Monoclinic WAs4 from first principles

WAs4 was modelled from WP4 (C2/c) by replacing P by As.

Method
Our DFT code relaxed the cell in r2SCAN, with our DFT code's soft PAW datasets, plane waves to 500 eV, Gaussian smearing of 0.1 eV. That geometry also served for the hybrid HSE06 (our DFT code). A copy was also relaxed with PBEsol (our DFT code) and the machine-learned potential SevenNet-0.

Computing times, on virtual CPUs of a shared AMD EPYC server
Method | k-points | One run
r2SCAN (our DFT code) | 8×8×6 | 77 s on 2 CPUs
r2SCAN (VASP) | 8×8×6 | not given
PBEsol (our DFT code) | 8×8×6 | 89 s on 1 CPU
rMS-RPBEl (VASP) | 8×8×6 | not given
HSE06 (our DFT code) | 8×8×6 | 60 s on 16 CPUs
SevenNet-0 | n/a | under 1 s on 1 CPU
One run is the wall time to compute the 10-atom cell from scratch, at fixed geometry with those k-points, plus any analysis of its bands, orbitals and charges, which differs between methods.

HSE06 tends to make a metal's bands too wide and its moments too large, so a GGA is often nearer to measurement. The density of states is a broadened average over interpolated bands, and can be 20% or more from the value at the Fermi level itself.

Structure
The crystal is monoclinic, C2/c (No. 15), with a = 5.760 Å, b = 11.844 Å, c = 6.199 Å, β = 110.4°. Its sites are As 8f (0.269, 0.0893, 0.173), 8f (0.226, 0.2837, 0.308); W 4e (0, 0.0566, 3/4).

Properties
Property | Method and value
Formation energy (eV/atom) | r2SCAN gives 0.037, PBEsol gives 0.062, SevenNet-0 gives 0.003
Volume per atom (Å³) | r2SCAN gives 19.82, PBEsol gives 19.48, SevenNet-0 gives 19.98
Bulk modulus (GPa) | PBEsol gives 107, SevenNet-0 gives 93
Density of states at E_F (states/eV per atom) | r2SCAN gives 0.19, HSE06 gives 0.10, PBEsol gives 0.26
Shear modulus (GPa) | PBEsol gives 60, SevenNet-0 gives 13
Debye temperature from elasticity (K) | PBEsol gives 333, SevenNet-0 gives 157
Highest phonon at Γ (cm⁻¹) | PBEsol gives 298, SevenNet-0 gives 237

It has no band gap in r2SCAN, and the states at the Fermi level are mainly W d and As p. It has none in HSE06 either.

Stability
At 0 K, PBEsol finds no imaginary vibration at the zone centre. In r2SCAN it is unstable against its elements.